Computed properties of Ti2CoNi3Si6 (Amm2)

The starting structure is that of NiSi2 (Fm-3m), with 1/4 of the Si replaced by Ti and 1/4 of the Ni replaced by Co in one ordered arrangement.

Method
PBEsol: plane-wave DFT (VASP), gave the structure
MACE-MPA-0: machine-learned potential, relaxed for itself
r2SCAN: meta-GGA DFT (Quantum ESPRESSO), at the PBEsol geometry

Computing times, on virtual CPUs of a shared server
Method | k-points | One run
PBEsol (VASP) | 8×5×5 | not given
r2SCAN (Quantum ESPRESSO) | 8×5×5 | 5.6 min on 16 CPUs
MACE-MPA-0 | n/a | under 1 s on 1 CPU
One run is the wall time to compute the 12-atom cell from scratch, at fixed geometry with those k-points, plus any analysis of its bands, orbitals and charges, which differs between methods.

The density of states is a broadened average over interpolated bands, and can be 20% or more from the value at the Fermi level itself. The properties listed below are for a state with no moment on Co or Ni. The k-mesh alone can make changes of about 3% in the density of states, so its trend here is hardly resolved.

Structure
Orthorhombic, Amm2 (No. 38), with a = 3.833 Å, b = 11.047 Å, c = 7.698 Å
Si 4e (1/2, 0.3778, 0.254), 4d (0, 0.1239, 0.500), 4d (0, 0.3798, 0.499)
Ti 4e (1/2, 0.1307, 0.246)
Co 2b (1/2, 0, 0.000)
Ni 4d (0, 0.2559, 0.249), 2b (1/2, 0, 0.505)

Properties
Property | Method and value
Formation energy (eV/atom) | PBEsol gives −0.519, MACE-MPA-0 gives −0.468
Volume per atom (Å³) | PBEsol gives 13.58, MACE-MPA-0 gives 13.65
Bulk modulus (GPa) | MACE-MPA-0 gives 155
Density of states within 0.4 eV of E_F (states/eV per atom) | PBEsol gives 0.33, r2SCAN gives 0.29
Highest phonon at Γ (cm⁻¹) | MACE-MPA-0 gives 367

It has no band gap in PBEsol.

Stability
At 0 K, local-orbital PBE in the program CP2K finds no imaginary vibration at the zone centre.